Relaxed structures: Pt3Cu4

The amount of Zn in Pt3Cu4 was varied, by putting it in place of one Pt atom in cells of 28 and 14 atoms. In each cell the atoms and the lattice relaxed.

Pt3Cu4 (R3), relaxed in HSE03 (our DFT code):
{"group": "R3", "cell": {"a": 7.056, "c": 6.601}, "sites": [["Cu", "3a", 0, 0, 0.3339], ["Cu", "9b", 0.1443, 0.4309, 0.3323], ["Pt", "9b", 0.0513, 0.8078, 0.0003]]}

Pt3Cu4 (R3), relaxed in rev-vdW-DF2 (CP2K):
{"group": "R3", "cell": {"a": 7.087, "c": 6.608}, "sites": [["Cu", "3a", 0, 0, 0.3378], ["Cu", "9b", 0.1447, 0.4325, 0.3312], ["Pt", "9b", 0.0528, 0.8089, 0.0001]]}

Zn substituting for Pt in Pt3Cu4 (R3), 8.33% Zn, relaxed in r2SCAN (our DFT code):
28
Lattice="-7.0056 -0.01 -0.0086 3.4941 -6.066 0.0125 0.0049 -4.0591 8.7156" pbc="T T T"
Pt -3.046 -4.581 0.029
Cu -1.003 -2.906 0.004
Cu -3.519 -2.022 0.015
Pt -1.576 -0.282 0.104
Cu -0.984 -7.003 2.137
Cu -3.519 -6.096 2.226
Zn 1.014 -5.188 2.18
Pt -1.485 -4.452 2.207
Cu -3.983 -3.485 2.184
Pt 0.509 -2.632 2.164
Cu -2.001 -1.796 2.167
Pt 0.52 -6.567 4.249
Cu 3.011 -7.495 4.348
Cu -4.466 -4.924 4.34
Pt -5.016 -2.347 4.342
Cu -2.012 -5.805 4.365
Cu 0.007 -4.032 4.409
Pt -2.448 -3.186 4.366
Pt -5.046 -6.395 6.5
Cu -0.5 -5.475 6.519
Cu -5.53 -3.774 6.516
Cu 2.508 -8.976 6.561
Cu -0.008 -8.085 6.55
Pt -2.469 -7.245 6.55
Pt -2.999 -4.588 6.562
Cu -0.525 -9.523 8.7
Cu 1.459 -7.803 8.685
Pt -5.99 -5.222 8.698

Zn substituting for Pt in Pt3Cu4 (R3), 8.33% Zn, relaxed in PBEsol (our DFT code):
28
Lattice="-6.9731 -0.008 -0.007 3.4796 -6.038 0.0102 0.004 -4.0376 8.6642" pbc="T T T"
Pt -3.026 -4.564 0.026
Cu -0.996 -2.891 0.002
Cu -3.5 -2.014 0.019
Pt -1.558 -0.285 0.089
Cu -0.977 -6.963 2.124
Cu -3.501 -6.064 2.212
Zn 1.015 -5.165 2.164
Pt -1.477 -4.421 2.192
Cu -3.967 -3.466 2.168
Pt 0.503 -2.614 2.154
Cu -1.993 -1.781 2.153
Pt 0.512 -6.54 4.233
Cu 2.996 -7.46 4.321
Cu -2.005 -5.774 4.336
Cu -4.45 -4.898 4.313
Pt -2.442 -3.167 4.338
Pt -4.991 -2.331 4.319
Cu 0.006 -4.013 4.383
Cu 2.496 -8.933 6.518
Cu -0.008 -8.045 6.515
Pt -2.462 -7.207 6.51
Pt -5.02 -6.363 6.465
Cu -0.5 -5.45 6.482
Pt -2.99 -4.568 6.519
Cu -5.503 -3.754 6.479
Cu -0.517 -9.477 8.649
Cu 1.457 -7.768 8.638
Pt -5.958 -5.193 8.649

Zn substituting for Pt in Pt3Cu4 (R3), 16.7% Zn, relaxed in r2SCAN (our DFT code):
14
Lattice="3.4899 -2.0134 4.3506 -3.4993 -2.0374 4.3471 -0.0161 -4.0285 -4.3385" pbc="T T T"
Cu -0.029 -4.031 -2.134
Cu -0.529 -5.451 -0.025
Cu 1.459 -3.734 -0.014
Cu -0.99 -2.882 0
Cu -1.009 -6.976 2.166
Zn 0.993 -5.181 2.183
Pt -1.507 -4.419 2.171
Cu 3.004 -3.461 2.172
Pt 0.52 -2.616 2.185
Cu -2.01 -1.776 2.162
Pt 0.482 -6.545 4.275
Pt -2.484 -3.179 4.347
Cu -0.014 -4.015 4.394
Pt 1.934 -2.284 4.437

Zn substituting for Pt in Pt3Cu4 (R3), 16.7% Zn, relaxed in PBEsol (our DFT code):
14
Lattice="3.4733 -2.0047 4.3254 -3.4825 -2.0246 4.3236 -0.0126 -4.0105 -4.3157" pbc="T T T"
Cu -0.027 -4.012 -2.122
Cu -0.521 -5.426 -0.022
Cu 1.455 -3.72 -0.012
Cu -0.986 -2.868 -0.002
Cu -2.001 -1.762 2.149
Cu -0.999 -6.938 2.151
Zn 0.995 -5.157 2.168
Pt -1.498 -4.391 2.161
Cu 2.987 -3.444 2.158
Pt 0.511 -2.598 2.172
Pt 0.48 -6.521 4.258
Pt -2.47 -3.161 4.323
Cu -0.011 -3.998 4.369
Pt 1.931 -2.278 4.399

Zn substituting for Pt in Pt3Cu4 (R3), 16.7% Zn, relaxed in HSE06 (our DFT code):
14
Lattice="3.5165 -2.0285 4.3701 -3.5287 -2.0506 4.3696 -0.0131 -4.052 -4.3572" pbc="T T T"
Cu -0.017 -4.057 -2.159
Cu -0.534 -5.497 -0.018
Cu 1.484 -3.753 -0.012
Cu -1.003 -2.895 0.014
Cu -1.028 -7.013 2.184
Zn 0.975 -5.224 2.19
Pt -1.521 -4.431 2.186
Cu 3.031 -3.483 2.185
Pt 0.533 -2.641 2.197
Cu -2.014 -1.783 2.177
Pt 0.494 -6.599 4.301
Cu -0.016 -4.041 4.402
Pt -2.515 -3.205 4.371
Pt 1.953 -2.291 4.453

Zn substituting for Pt in Pt3Cu4 (R3), 16.7% Zn, relaxed in HSE03 (our DFT code):
14
Lattice="3.5195 -2.0305 4.3733 -3.5292 -2.0518 4.3712 -0.0137 -4.0551 -4.3596" pbc="T T T"
Cu -0.017 -4.06 -2.16
Cu -0.534 -5.501 -0.018
Cu 1.486 -3.756 -0.012
Cu -1.003 -2.898 0.014
Cu -1.027 -7.017 2.185
Zn 0.977 -5.228 2.192
Pt -1.521 -4.432 2.186
Cu 3.033 -3.485 2.187
Pt 0.535 -2.642 2.198
Cu -2.014 -1.784 2.178
Pt 0.496 -6.606 4.305
Cu -0.015 -4.045 4.405
Pt -2.516 -3.207 4.373
Pt 1.955 -2.294 4.455

Zn substituting for Pt in Pt3Cu4 (R3), 16.7% Zn, relaxed in rev-vdW-DF2 (CP2K):
14
Lattice="3.5256 -2.0362 4.3861 -3.5328 -2.0542 4.3836 -0.012 -4.0674 -4.3741" pbc="T T T"
Cu -0.029 -4.069 -2.155
Cu -0.528 -5.504 -0.019
Cu 1.482 -3.773 -0.008
Cu -1 -2.912 0
Cu -1.012 -7.039 2.186
Zn 1.01 -5.232 2.2
Pt -1.517 -4.452 2.191
Cu 3.031 -3.498 2.19
Pt 0.522 -2.638 2.204
Cu -2.029 -1.791 2.178
Pt 0.492 -6.618 4.318
Cu -0.01 -4.054 4.427
Pt -2.508 -3.209 4.384
Pt 1.961 -2.311 4.462
